Relaxed structures: HgZnSeTe

In HgZnSeTe, a fraction x of the Hg atoms was replaced by Cd. Every composition used one cell of 12 atoms with 3 of these sites, and the atoms and the lattice relaxed.

HgZnSeTe (P3m1), relaxed in PBEsol (VASP):
{"group": "P3m1", "cell": {"a": 4.279, "c": 7.147}, "sites": [["Hg", "1b", "1/3", "2/3", 0.5239], ["Se", "1b", "1/3", "2/3", 0.8916], ["Te", "1c", "2/3", "1/3", 0.3515], ["Zn", "1c", "2/3", "1/3", 0.9831]]}

HgZnSeTe (P3m1), relaxed in revPBE (SIESTA):
{"group": "P3m1", "cell": {"a": 4.459, "c": 7.342}, "sites": [["Hg", "1b", "1/3", "2/3", 0.5188], ["Se", "1b", "1/3", "2/3", 0.8898], ["Te", "1c", "2/3", "1/3", 0.3569], ["Zn", "1c", "2/3", "1/3", 0.9845]]}

CdHg2Zn3Se3Te3 (P31m), relaxed in r2SCAN (GPAW):
{"group": "P31m", "cell": {"a": 7.443, "c": 7.194}, "sites": [["Cd", "1a", 0, 0, 0.5236], ["Hg", "2b", "1/3", "2/3", 0.5227], ["Se", "1a", 0, 0, 0.889], ["Se", "2b", "1/3", "2/3", 0.8919], ["Te", "3c", 0, 0.3309, 0.351], ["Zn", "3c", 0, 0.3331, 0.9851]]}

CdHg2Zn3Se3Te3 (P31m), relaxed in revPBE (SIESTA):
{"group": "P31m", "cell": {"a": 7.697, "c": 7.351}, "sites": [["Cd", "1a", 0, 0, 0.5229], ["Hg", "2b", "1/3", "2/3", 0.5184], ["Se", "1a", 0, 0, 0.8901], ["Se", "2b", "1/3", "2/3", 0.8893], ["Te", "3c", 0, 0.3312, 0.3563], ["Zn", "3c", 0, 0.3331, 0.9843]]}
